Relaxed structures: MgZn3S3Se

In MgZn3S3Se, every Mg atom was replaced by Be or Cd. Each began in the structure of MgZn3S3Se, and the atoms and the lattice relaxed within its symmetry.

MgZn3S3Se (R3m), relaxed in r2SCAN (our DFT code):
{"group": "R3m", "cell": {"a": 3.906, "c": 38.349}, "sites": [["Mg", "3a", 0, 0, 0.9992], ["S", "3a", 0, 0, 0.3547], ["S", "3a", 0, 0, 0.5216], ["S", "3a", 0, 0, 0.9352], ["Se", "3a", 0, 0, 0.1053], ["Zn", "3a", 0, 0, 0.1694], ["Zn", "3a", 0, 0, 0.4154], ["Zn", "3a", 0, 0, 0.5825]]}

MgZn3S3Se (R3m), relaxed in PBEsol (our DFT code):
{"group": "R3m", "cell": {"a": 3.885, "c": 38.181}, "sites": [["Mg", "3a", 0, 0, 0.9991], ["S", "3a", 0, 0, 0.355], ["S", "3a", 0, 0, 0.5215], ["S", "3a", 0, 0, 0.9348], ["Se", "3a", 0, 0, 0.1054], ["Zn", "3a", 0, 0, 0.1695], ["Zn", "3a", 0, 0, 0.4155], ["Zn", "3a", 0, 0, 0.5824]]}

MgZn3S3Se (R3m), relaxed in AM05 (VASP):
{"group": "R3m", "cell": {"a": 3.898, "c": 38.277}, "sites": [["Mg", "3a", 0, 0, 0.0008], ["S", "3a", 0, 0, 0.0651], ["S", "3a", 0, 0, 0.4785], ["S", "3a", 0, 0, 0.6451], ["Se", "3a", 0, 0, 0.8947], ["Zn", "3a", 0, 0, 0.4176], ["Zn", "3a", 0, 0, 0.5845], ["Zn", "3a", 0, 0, 0.8306]]}

MgZn3S3Se (R3m), relaxed in LDA (CP2K):
{"group": "R3m", "cell": {"a": 3.856, "c": 37.927}, "sites": [["Mg", "3a", 0, 0, 0.001], ["S", "3a", 0, 0, 0.0657], ["S", "3a", 0, 0, 0.4785], ["S", "3a", 0, 0, 0.6446], ["Se", "3a", 0, 0, 0.8944], ["Zn", "3a", 0, 0, 0.4178], ["Zn", "3a", 0, 0, 0.5842], ["Zn", "3a", 0, 0, 0.8305]]}

BeZn3S3Se (R3m), relaxed in r2SCAN (our DFT code):
{"group": "R3m", "cell": {"a": 3.769, "c": 37.161}, "sites": [["Be", "3a", 0, 0, 0.9982], ["S", "3a", 0, 0, 0.348], ["S", "3a", 0, 0, 0.5245], ["S", "3a", 0, 0, 0.942], ["Se", "3a", 0, 0, 0.1038], ["Zn", "3a", 0, 0, 0.1693], ["Zn", "3a", 0, 0, 0.4105], ["Zn", "3a", 0, 0, 0.5869]]}

BeZn3S3Se (R3m), relaxed in PBEsol (our DFT code):
{"group": "R3m", "cell": {"a": 3.745, "c": 36.934}, "sites": [["Be", "3a", 0, 0, 0.0016], ["S", "3a", 0, 0, 0.0579], ["S", "3a", 0, 0, 0.4755], ["S", "3a", 0, 0, 0.6522], ["Se", "3a", 0, 0, 0.8963], ["Zn", "3a", 0, 0, 0.413], ["Zn", "3a", 0, 0, 0.5898], ["Zn", "3a", 0, 0, 0.8306]]}

BeZn3S3Se (R3m), relaxed in AM05 (VASP):
{"group": "R3m", "cell": {"a": 3.757, "c": 37.02}, "sites": [["Be", "3a", 0, 0, 0.0016], ["S", "3a", 0, 0, 0.0579], ["S", "3a", 0, 0, 0.4755], ["S", "3a", 0, 0, 0.6521], ["Se", "3a", 0, 0, 0.8963], ["Zn", "3a", 0, 0, 0.413], ["Zn", "3a", 0, 0, 0.5897], ["Zn", "3a", 0, 0, 0.8306]]}

CdZn3S3Se (R3m), relaxed in r2SCAN (our DFT code):
{"group": "R3m", "cell": {"a": 3.932, "c": 38.966}, "sites": [["Cd", "3a", 0, 0, 0.0021], ["S", "3a", 0, 0, 0.0671], ["S", "3a", 0, 0, 0.4789], ["S", "3a", 0, 0, 0.6423], ["Se", "3a", 0, 0, 0.8937], ["Zn", "3a", 0, 0, 0.4191], ["Zn", "3a", 0, 0, 0.5828], ["Zn", "3a", 0, 0, 0.8308]]}

CdZn3S3Se (R3m), relaxed in PBEsol (our DFT code):
{"group": "R3m", "cell": {"a": 3.906, "c": 38.688}, "sites": [["Cd", "3a", 0, 0, 0.0022], ["S", "3a", 0, 0, 0.067], ["S", "3a", 0, 0, 0.4789], ["S", "3a", 0, 0, 0.6425], ["Se", "3a", 0, 0, 0.8937], ["Zn", "3a", 0, 0, 0.4189], ["Zn", "3a", 0, 0, 0.5829], ["Zn", "3a", 0, 0, 0.8306]]}

CdZn3S3Se (R3m), relaxed in AM05 (VASP):
{"group": "R3m", "cell": {"a": 3.921, "c": 38.805}, "sites": [["Cd", "3a", 0, 0, 0.0021], ["S", "3a", 0, 0, 0.067], ["S", "3a", 0, 0, 0.4789], ["S", "3a", 0, 0, 0.6425], ["Se", "3a", 0, 0, 0.8938], ["Zn", "3a", 0, 0, 0.4189], ["Zn", "3a", 0, 0, 0.5829], ["Zn", "3a", 0, 0, 0.8307]]}

CdZn3S3Se (R3m), relaxed in LDA (CP2K):
{"group": "R3m", "cell": {"a": 3.873, "c": 38.454}, "sites": [["Cd", "3a", 0, 0, 0.0024], ["S", "3a", 0, 0, 0.0674], ["S", "3a", 0, 0, 0.4789], ["S", "3a", 0, 0, 0.6421], ["Se", "3a", 0, 0, 0.8936], ["Zn", "3a", 0, 0, 0.4191], ["Zn", "3a", 0, 0, 0.5827], ["Zn", "3a", 0, 0, 0.8306]]}

CdZn3S3Se (R3m), held on the lattice of MgZn3S3Se, relaxed in r2SCAN (our DFT code):
{"group": "R3m", "cell": {"a": 3.906, "c": 38.35}, "sites": [["Cd", "3a", 0, 0, 0.0022], ["S", "3a", 0, 0, 0.0674], ["S", "3a", 0, 0, 0.4791], ["S", "3a", 0, 0, 0.6424], ["Se", "3a", 0, 0, 0.8938], ["Zn", "3a", 0, 0, 0.4189], ["Zn", "3a", 0, 0, 0.5826], ["Zn", "3a", 0, 0, 0.8305]]}

CdZn3S3Se (R3m), held on the lattice of MgZn3S3Se, relaxed in PBEsol (our DFT code):
{"group": "R3m", "cell": {"a": 3.885, "c": 38.181}, "sites": [["Cd", "3a", 0, 0, 0.0022], ["S", "3a", 0, 0, 0.0673], ["S", "3a", 0, 0, 0.479], ["S", "3a", 0, 0, 0.6426], ["Se", "3a", 0, 0, 0.8938], ["Zn", "3a", 0, 0, 0.4187], ["Zn", "3a", 0, 0, 0.5828], ["Zn", "3a", 0, 0, 0.8304]]}

CdZn3S3Se (R3m), held on the lattice of MgZn3S3Se, relaxed in AM05 (VASP):
{"group": "R3m", "cell": {"a": 3.898, "c": 38.276}, "sites": [["Cd", "3a", 0, 0, 0.0021], ["S", "3a", 0, 0, 0.0673], ["S", "3a", 0, 0, 0.4791], ["S", "3a", 0, 0, 0.6425], ["Se", "3a", 0, 0, 0.8938], ["Zn", "3a", 0, 0, 0.4188], ["Zn", "3a", 0, 0, 0.5827], ["Zn", "3a", 0, 0, 0.8305]]}
